Relaxed structures: CaC2

Films of CaC2 with (001) faces were cut to different thicknesses. Each has the bulk's composition, and bare surfaces. The in-plane lattice was held at the bulk's, and all atoms relaxed.

The (001) surface of CaC2 (I4/mmm), 6.3 Å film, relaxed in r2SCAN:
6
Lattice="3.8664 0 0 0 3.8664 0 0 0 17.4287" pbc="T T F"
C 0 0 6.55
Ca 1.933 1.933 7.109
C 0 0 7.804
C 1.933 1.933 9.624
Ca 0 0 10.32
C 1.933 1.933 10.878

The (001) surface of CaC2 (I4/mmm), 6.3 Å film, relaxed in PBEsol:
6
Lattice="3.8198 0 0 0 3.8198 0 0 0 17.4287" pbc="T T F"
C 0 0 6.585
Ca 1.91 1.91 7.101
C 0 0 7.846
C 1.91 1.91 9.582
Ca 0 0 10.328
C 1.91 1.91 10.844

The (001) surface of CaC2 (I4/mmm), 9.5 Å film, relaxed in r2SCAN:
9
Lattice="3.8664 0 0 0 3.8664 0 0 0 20.5978" pbc="T T F"
C 0 0 6.503
Ca 1.933 1.933 7.119
C 0 0 7.756
C 1.933 1.933 9.673
Ca 0 0 10.299
C 1.933 1.933 10.925
C 0 0 12.842
Ca 1.933 1.933 13.479
C 0 0 14.095

The (001) surface of CaC2 (I4/mmm), 9.5 Å film, relaxed in PBEsol:
9
Lattice="3.8198 0 0 0 3.8198 0 0 0 20.5978" pbc="T T F"
C 0 0 6.533
Ca 1.91 1.91 7.139
C 0 0 7.793
C 1.91 1.91 9.668
Ca 0 0 10.299
C 1.91 1.91 10.929
C 0 0 12.804
Ca 1.91 1.91 13.459
C 0 0 14.065

The (001) surface of CaC2 (I4/mmm), 12.7 Å film, relaxed in r2SCAN:
12
Lattice="3.8664 0 0 0 3.8664 0 0 0 23.7669" pbc="T T F"
C 0 0 6.504
Ca 1.933 1.933 7.095
C 0 0 7.758
C 1.933 1.933 9.634
Ca 0 0 10.304
C 1.933 1.933 10.886
C 0 0 12.881
Ca 1.933 1.933 13.463
C 0 0 14.133
C 1.933 1.933 16.009
Ca 0 0 16.672
C 1.933 1.933 17.263

The (001) surface of CaC2 (I4/mmm), 12.7 Å film, relaxed in PBEsol:
12
Lattice="3.8198 0 0 0 3.8198 0 0 0 23.7669" pbc="T T F"
C 0 0 6.557
Ca 1.91 1.91 7.121
C 0 0 7.818
C 1.91 1.91 9.629
Ca 0 0 10.329
C 1.91 1.91 10.889
C 0 0 12.878
Ca 1.91 1.91 13.438
C 0 0 14.138
C 1.91 1.91 15.949
Ca 0 0 16.646
C 1.91 1.91 17.21

The (001) surface of CaC2 (I4/mmm), 15.8 Å film, relaxed in r2SCAN:
15
Lattice="3.8664 0 0 0 3.8664 0 0 0 26.936" pbc="T T F"
C 0 0 6.483
Ca 1.933 1.933 7.086
C 0 0 7.736
C 1.933 1.933 9.632
Ca 0 0 10.28
C 1.933 1.933 10.884
C 0 0 12.842
Ca 1.933 1.933 13.468
C 0 0 14.094
C 1.933 1.933 16.052
Ca 0 0 16.656
C 1.933 1.933 17.304
C 0 0 19.2
Ca 1.933 1.933 19.85
C 0 0 20.453

The (001) surface of CaC2 (I4/mmm), 15.8 Å film, relaxed in PBEsol:
15
Lattice="3.8198 0 0 0 3.8198 0 0 0 26.936" pbc="T T F"
C 0 0 6.544
Ca 1.91 1.91 7.13
C 0 0 7.805
C 1.91 1.91 9.649
Ca 0 0 10.313
C 1.91 1.91 10.91
C 0 0 12.839
Ca 1.91 1.91 13.468
C 0 0 14.097
C 1.91 1.91 16.026
Ca 0 0 16.623
C 1.91 1.91 17.287
C 0 0 19.131
Ca 1.91 1.91 19.806
C 0 0 20.392
